Ca2MgHgBi4 (I-4m2)

This crystal was built from Ba2MgZnAs4 (I-4m2) by replacing Zn by Hg, then replacing Ba by Ca, then replacing As by Bi.

Structure relaxed by r2SCAN in the program VASP. Also run on that structure: the hybrid HSE06 (VASP). Relaxed separately: PBEsol (VASP) and the machine-learned potential MACE-MPA-0.

Computing times, on virtual CPUs of a shared Intel Xeon server
Method | k-points | One run
r2SCAN (VASP) | 9×9×9 | 2.8 min on 6 CPUs
PBEsol (VASP) | 9×9×9 | 2.2 min on 4 CPUs
HSE06 (VASP) | 8×8×8 | 90 min on 16 CPUs
MACE-MPA-0 | n/a | under 1 s on 1 CPU
One run is the wall time to compute the 8-atom cell from scratch, at fixed geometry with those k-points, plus any analysis of its bands, orbitals and charges, which differs between methods. HSE06 (VASP) takes its exact exchange from every second k-point along each axis.

HSE06 tends to make a metal's bands too wide and its moments too large, so a GGA is often nearer to measurement. The density of states is a broadened average over interpolated bands, and can be 20% or more from the value at the Fermi level itself. A review of the runs doubts the density of states, as the k-mesh, or the interpolation on it, may be too coarse.

The crystal is tetragonal (I-4m2). Its primitive cell in POSCAR format:
Ca2MgHgBi4
1.0
0 -4.5537 0
-4.5537 0 0
2.2768 -2.2768 -11.3664
Mg Hg Bi Ca
1 1 4 2
Direct
0.25 0.25 0.5
0.75 0.75 0.5
0.3387 0.6613 0.3226
0.6613 0.3387 0.6774
0.5018 0.9982 0.9965
0.9982 0.5018 0.0035
0.1126 0.8874 0.7749
0.8874 0.1126 0.2251

Method | Formation energy (eV/atom) | Volume per atom (Å³) | Bulk modulus (GPa) | Density of states at E_F (states/eV per atom)
r2SCAN | −0.529 | 29.46 | n/a | 0.15
HSE06 | n/a | n/a | n/a | 0.08
PBEsol | −0.506 | 27.84 | n/a | 0.22
MACE-MPA-0 | −0.453 | 30.10 | 35 | n/a

It has no band gap in r2SCAN, and the states at the Fermi level are mainly Bi p. It has none in HSE06 either. With 12×12×12 k-points in place of 9×9×9, r2SCAN gives a density of states at E_F of 0.19 states/eV per atom.

At 0 K, MACE-MPA-0 finds it unstable, with imaginary vibration in a supercell of 32 atoms (down to 26i cm⁻¹).